Relaxed structures: BN

The amount of C in BN was varied, by putting it in place of one N atom (site 1 of 2) in cells of 48, 28 and 16 atoms. In each cell the atoms and the lattice relaxed.

C substituting for N (site 1 of 2) in BN (P-6m2), 4.17% C, spin-polarized, relaxed in r2SCAN+rVV10 (VASP):
{"group": "R32", "cell": {"a": 8.696, "c": 19.333}, "sites": [["B", "3a", 0, 0, 0], ["B", "6c", 0, 0, 0.3335], ["B", "9d", 0, 0.5, 0], ["B", "9e", 0, 0.3328, 0.5], ["B", "9e", 0, 0.8265, 0.5], ["B", "18f", 0, 0.5, 0.6667], ["B", "18f", 0.0019, 0.8356, 0.8333], ["C", "3b", 0, 0, 0.5], ["N", "6c", 0, 0, 0.1667], ["N", "9d", 0, 0.1667, 0], ["N", "9d", 0, 0.6667, 0], ["N", "9e", 0, 0.4988, 0.5], ["N", "18f", 0, 0.1667, 0.6666], ["N", "18f", 0.0038, 0.5029, 0.8333]]}

C substituting for N (site 1 of 2) in BN (P-6m2), 4.17% C, spin-polarized, relaxed in rev-vdW-DF2 (VASP):
{"group": "R32", "cell": {"a": 8.725, "c": 19.378}, "sites": [["B", "3a", 0, 0, 0], ["B", "6c", 0, 0, 0.3338], ["B", "9d", 0, 0.5, 0], ["B", "9e", 0, 0.3328, 0.5], ["B", "9e", 0, 0.8269, 0.5], ["B", "18f", 0, 0.5, 0.6668], ["B", "18f", 0.0018, 0.8355, 0.8333], ["C", "3b", 0, 0, 0.5], ["N", "6c", 0, 0, 0.1667], ["N", "9d", 0, 0.1667, 0], ["N", "9d", 0, 0.6667, 0], ["N", "9e", 0, 0.4988, 0.5], ["N", "18f", 0, 0.1667, 0.6665], ["N", "18f", 0.0037, 0.5028, 0.8333]]}

C substituting for N (site 1 of 2) in BN (P-6m2), 7.14% C, spin-polarized, relaxed in r2SCAN+rVV10 (VASP):
{"group": "P-6", "cell": {"a": 6.658, "c": 6.44}, "sites": [["B", "1d", "1/3", "2/3", 0.5], ["B", "1e", "2/3", "1/3", 0], ["B", "3j", 0.0856, 0.4689, 0], ["B", "3j", 0.2367, 0.1926, 0], ["B", "3k", 0.0476, 0.2381, 0.5], ["B", "3k", 0.4762, 0.3809, 0.5], ["C", "1c", "1/3", "2/3", 0], ["N", "1b", 0, 0, 0.5], ["N", "3j", 0.0423, 0.2341, 0], ["N", "3j", 0.4769, 0.3788, 0], ["N", "3k", 0.1428, 0.7143, 0.5], ["N", "3k", 0.4286, 0.1428, 0.5]]}

C substituting for N (site 1 of 2) in BN (P-6m2), 7.14% C, spin-polarized, relaxed in rev-vdW-DF2 (VASP):
{"group": "P-6", "cell": {"a": 6.679, "c": 6.449}, "sites": [["B", "1d", "1/3", "2/3", 0.5], ["B", "1e", "2/3", "1/3", 0], ["B", "3j", 0.0863, 0.4695, 0], ["B", "3j", 0.2367, 0.1925, 0], ["B", "3k", 0.0475, 0.2381, 0.5], ["B", "3k", 0.4761, 0.3809, 0.5], ["C", "1c", "1/3", "2/3", 0], ["N", "1b", 0, 0, 0.5], ["N", "3j", 0.0424, 0.2342, 0], ["N", "3j", 0.477, 0.3788, 0], ["N", "3k", 0.1428, 0.7144, 0.5], ["N", "3k", 0.4287, 0.1428, 0.5]]}

C substituting for N (site 1 of 2) in BN (P-6m2), 12.5% C, spin-polarized, relaxed in rev-vdW-DF2 (VASP):
{"group": "P-6m2", "cell": {"a": 5.071, "c": 6.439}, "sites": [["B", "1b", 0, 0, 0.5], ["B", "1c", "1/3", "2/3", 0], ["B", "3j", 0.341, 0.1705, 0], ["B", "3k", 0.0001, 0.5, 0.5], ["C", "1a", 0, 0, 0], ["N", "1f", "2/3", "1/3", 0.5], ["N", "3j", 0.5008, 0.0015, 0], ["N", "3k", 0.1667, 0.3335, 0.5]]}
